Relaxed structures: NbTi3O8

Shear strain was applied to NbTi3O8 between [010] and [001]. The strain is the decrease of the right angle between them, in hundredths of a radian. Indices refer to the conventional cell of the ordered crystal (P2/m). On the tetragonal axes of the simpler crystal in which Ti and Nb aren't told apart, [001] is of the type <100> and [010] is of the type <001>. Only the atoms relaxed in the strained cells.

NbTi3O8 (P2/m), +1.5% shear strain between [010] and [001], relaxed in PBE (VASP):
{"group": "P-1", "cell": {"a": 2.984, "b": 4.706, "c": 9.42, "alpha": 89.43, "beta": 89.14, "gamma": 89.99}, "sites": [["Nb", "1d", 0.5, 0, 0], ["O", "2i", 0.0024, 0.8081, 0.4027], ["O", "2i", 0.0038, 0.7915, 0.898], ["O", "2i", 0.498, 0.3093, 0.35], ["O", "2i", 0.4984, 0.2987, 0.8456], ["Ti", "1f", 0.5, 0, 0.5], ["Ti", "2i", 0.0044, 0.5055, 0.2593]]}

NbTi3O8 (P2/m), +3% shear strain between [010] and [001], relaxed in PBE (VASP):
{"group": "P-1", "cell": {"a": 2.984, "b": 4.706, "c": 9.421, "alpha": 89.43, "beta": 88.28, "gamma": 89.98}, "sites": [["Nb", "1d", 0.5, 0, 0], ["O", "2i", 0.0048, 0.8082, 0.4027], ["O", "2i", 0.0077, 0.7916, 0.8979], ["O", "2i", 0.4961, 0.3094, 0.3501], ["O", "2i", 0.4968, 0.2988, 0.8458], ["Ti", "1f", 0.5, 0, 0.5], ["Ti", "2i", 0.0088, 0.5052, 0.2593]]}

NbTi3O8 (P2/m), +4.5% shear strain between [010] and [001], relaxed in PBE (VASP):
{"group": "P-1", "cell": {"a": 2.985, "b": 4.706, "c": 9.422, "alpha": 89.43, "beta": 87.42, "gamma": 89.97}, "sites": [["Nb", "1d", 0.5, 0, 0], ["O", "2i", 0.0072, 0.8084, 0.4025], ["O", "2i", 0.0115, 0.7919, 0.8976], ["O", "2i", 0.4942, 0.3096, 0.3502], ["O", "2i", 0.4952, 0.2991, 0.8461], ["Ti", "1f", 0.5, 0, 0.5], ["Ti", "2i", 0.0137, 0.5047, 0.2594]]}
